Relaxed structures: Pt2Ni3

The amount of Au in Pt2Ni3 was varied, by putting it in place of one Pt atom in cells of 35, 20 and 10 atoms. In each cell the atoms and the lattice relaxed.

Pt2Ni3 (R-3m), spin-polarized, relaxed in PBEsol:
{"group": "R-3m", "cell": {"a": 2.649, "c": 31.073}, "sites": [["Ni", "3a", 0, 0, 0], ["Ni", "6c", 0, 0, 0.1968], ["Pt", "6c", 0, 0, 0.4014]]}

Au substituting for Pt in Pt2Ni3 (R-3m), 7.14% Au, spin-polarized, relaxed in PBEsol:
{"group": "R3", "cell": {"a": 7.025, "c": 31.061}, "sites": [["Au", "3a", 0, 0, 0.6874], ["Ni", "3a", 0, 0, 0.089], ["Ni", "3a", 0, 0, 0.2855], ["Ni", "3a", 0, 0, 0.4825], ["Ni", "9b", 0.0465, 0.8083, 0.9523], ["Ni", "9b", 0.0488, 0.805, 0.7562], ["Ni", "9b", 0.0504, 0.8118, 0.1494], ["Ni", "9b", 0.1395, 0.4245, 0.2852], ["Ni", "9b", 0.141, 0.4289, 0.0889], ["Ni", "9b", 0.1443, 0.4299, 0.4826], ["Pt", "3a", 0, 0, 0.8845], ["Pt", "9b", 0.046, 0.8097, 0.3537], ["Pt", "9b", 0.0476, 0.8098, 0.551], ["Pt", "9b", 0.143, 0.4303, 0.6871], ["Pt", "9b", 0.1434, 0.4284, 0.8841]]}

Au substituting for Pt in Pt2Ni3 (R-3m), 12.5% Au, spin-polarized, relaxed in PBEsol:
{"group": "R3m", "cell": {"a": 5.313, "c": 31.103}, "sites": [["Au", "3a", 0, 0, 0.0984], ["Ni", "3a", 0, 0, 0.3025], ["Ni", "3a", 0, 0, 0.4997], ["Ni", "3a", 0, 0, 0.6972], ["Ni", "9b", 0.0013, 0.5007, 0.3033], ["Ni", "9b", 0.0056, 0.5028, 0.5006], ["Ni", "9b", 0.1699, 0.3398, 0.0295], ["Pt", "3a", 0, 0, 0.9023], ["Pt", "9b", 0, 0.5, 0.0987], ["Pt", "9b", 0.1668, 0.3335, 0.2346]]}

Au substituting for Pt in Pt2Ni3 (R-3m), 25% Au, spin-polarized, relaxed in PBEsol:
10
Lattice="2.6662 0 0 -1.3331 -2.309 0 -1.3331 0.7697 -20.7532" pbc="T T T"
Ni 0 -1.539 -20.739
Pt 0 0 -18.637
Ni -1.333 -0.77 -16.523
Ni 0 -1.539 -14.656
Pt 0 0 -12.544
Ni -1.333 -0.77 -10.454
Au 0 -1.539 -8.259
Ni 0 0 -6.048
Ni 1.333 -0.77 -4.197
Pt 0 -1.539 -2.086
